Relaxed structures: In

In pure In, every In atom was replaced by Al, Si, Ge or Ag. Each began in the structure of In, and the atoms and the lattice relaxed within its symmetry.

Si (P63/mmc), unstable to distortion according to a learned potential, relaxed in PBEsol (VASP):
{"group": "P6_3/mmc", "cell": {"a": 2.673, "c": 9.069}, "sites": [["Si", "2a", 0, 0, 0], ["Si", "2c", "1/3", "2/3", 0.25]]}

Si (P63/mmc), unstable to distortion according to a learned potential, relaxed in r2SCAN (VASP):
{"group": "P6_3/mmc", "cell": {"a": 2.656, "c": 9.015}, "sites": [["Si", "2a", 0, 0, 0], ["Si", "2c", "1/3", "2/3", 0.25]]}

Si (P63/mmc), unstable to distortion according to a learned potential, relaxed in PBE (CP2K):
{"group": "P6_3/mmc", "cell": {"a": 2.684, "c": 9.092}, "sites": [["Si", "2a", 0, 0, 0], ["Si", "2c", "1/3", "2/3", 0.25]]}

Ge (P63/mmc), relaxed in PBEsol (VASP):
{"group": "P6_3/mmc", "cell": {"a": 2.932, "c": 9.929}, "sites": [["Ge", "2a", 0, 0, 0], ["Ge", "2c", "1/3", "2/3", 0.25]]}

Ge (P63/mmc), relaxed in PBE (CP2K):
{"group": "P6_3/mmc", "cell": {"a": 3.027, "c": 10.159}, "sites": [["Ge", "2a", 0, 0, 0], ["Ge", "2c", "1/3", "2/3", 0.25]]}
